Crystal record: Co10B4CTe (I422)

The starting structure is that of Co5B2P (I4/mcm), with P replaced by equal parts of C and Te in one ordered arrangement.

Method
VASP relaxed the cell in PBE, with PBE PAW potentials (B, C, Co, Te), a 520 eV cutoff, Gaussian smearing of 0.1 eV. A copy was also relaxed with the machine-learned potential MACE-MPA-0.

Computing times, on virtual CPUs of a shared server
Method | k-points | One run
PBE (VASP) | 9×9×9 | 5.2 min on 16 CPUs
MACE-MPA-0 | n/a | 1 s on 1 CPU
One run is the wall time to compute the 16-atom cell from scratch, at fixed geometry with those k-points, plus any analysis of its bands, orbitals and charges, which differs between methods.

The density of states is a broadened average over interpolated bands, and can be 20% or more from the value at the Fermi level itself. The formation energy's elemental references include diamond-cubic C. Bulk Co10B4CTe was computed with parallel spins. At its relaxed geometry under PBE, one antiparallel start ends within 15 meV per magnetic atom, so the true order is left open. The k-mesh alone can make changes of about 3% in the density of states, so its trend here is hardly resolved.

Structure
data_Co10B4CTe
_symmetry_space_group_name_H-M 'I422'
_symmetry_Int_Tables_number 97
_cell_length_a 5.363
_cell_length_b 5.363
_cell_length_c 10.443
_cell_angle_alpha 90
_cell_angle_beta 90
_cell_angle_gamma 90
loop_
_atom_site_label
_atom_site_fract_x
_atom_site_fract_y
_atom_site_fract_z
B1 0.376 0.124 0.25
C1 0 0 0.5
Co1 0 0 0.2291
Co2 0.2021 0.3693 0.1105
Te1 0 0 0

Properties
Property | PBE | MACE-MPA-0
Formation energy (eV/atom) | −0.050 | −0.070
Spin moment per atom (μB) | 0.23 | n/a
Volume per atom (Å³) | 9.39 | 9.29
Bulk modulus (GPa) | n/a | 238
Density of states within 0.4 eV of E_F (states/eV per atom) | 0.96 | n/a

It has no band gap in PBE, and the states at the Fermi level are mainly Co d.

Stability
At 0 K, MACE-MPA-0 finds no imaginary vibration at the zone centre.